Crystal record: Ti4MoCo (Cmmm)

The starting structure is a calculated one from the Open Quantum Materials Database.

How was it computed?
r2SCAN: meta-GGA DFT (our DFT code), gave the structure
HSE06: hybrid DFT (our DFT code), relaxed for itself
PBEsol: plane-wave DFT (our DFT code), relaxed for itself
HISS+SOC: hybrid DFT (our DFT code), relaxed for itself

Computing times, on virtual CPUs of a shared Intel Xeon server
Method | k-points | One run
r2SCAN (our DFT code) | 9×9×8 | 2.6 min on 1 CPU
PBEsol (our DFT code) | 9×9×8 | 2 min on 2 CPUs
SCAN+rVV10 (VASP) | 9×9×8 | not given
r2SCAN (our DFT code, second run) | 9×9×8 | 96 s on 1 CPU
HSE06 (our DFT code) | 7×7×7 | 2 min on 4 CPUs
HISS+SOC (our DFT code) | 7×7×7 | 7.4 min on 16 CPUs
RPA@r2SCAN (VASP) | n/a | not given
One run is the wall time to compute the 6-atom cell from scratch, at fixed geometry with those k-points, plus any analysis of its bands, orbitals and charges, which differs between methods. The RPA's time for a cell covers about twenty starts of its program, on the primitive cell and several k-meshes, which count as one run.

The properties listed below are for a state with no moment on Co. HSE06 tends to make a metal's bands too wide and its moments too large, so a GGA is often nearer to measurement. HISS+SOC tends to make a metal's bands too wide and its moments too large, so a GGA is often nearer to measurement. HISS is a doubly range-separated hybrid on PBE, with exact exchange only at middle range. The density of states is a broadened average over interpolated bands, and can be 20% or more from the value at the Fermi level itself.

Where are the atoms?
{"space_group": "Cmmm (No. 65)", "abc_angstrom": [4.351, 9.592, 4.362], "angles": [90, 90, 90], "sites": [["Ti", "4i", 0, 0.346, 0], ["Ti", "4j", 0, 0.1529, 0.5], ["Co", "2c", 0, 0.5, 0.5], ["Mo", "2a", 0, 0, 0]]}

What is known of its stability?
At 0 K, HSE06 finds a vibration that is very soft or unstable. The RPA's numerical error is about 5 meV per atom in a crystal with a clear gap and 15 in one without, or at times three times that, so it doesn't resolve smaller differences. Its formation energies count from magnetic elements whose own energies can be 0.1 to 0.2 eV per atom off. In RPA@r2SCAN (VASP), at the r2SCAN geometry, this crystal's formation energy from the elements is −0.117 eV/atom.

What does the calculation predict?
Property | r2SCAN | HSE06 | PBEsol | HISS+SOC
Formation energy (eV/atom) | −0.120 | −0.047 | −0.172 | n/a
Volume per atom (Å³) | 15.17 | 15.09 | 14.73 | 15.04
Bulk modulus (GPa) | 148 | n/a | 152 | n/a
Density of states at E_F (states/eV per atom) | 1.33 | 0.86 | 1.38 | 0.85
Shear modulus (GPa) | 54 | n/a | 55 | n/a
Debye temperature from elasticity (K) | 393 | n/a | 398 | n/a

It has no band gap in r2SCAN, and the states at the Fermi level are mainly Ti d. It has none in HSE06 or HISS+SOC either. The force field EAM disagrees on the volume per atom, giving 16.29 Å³.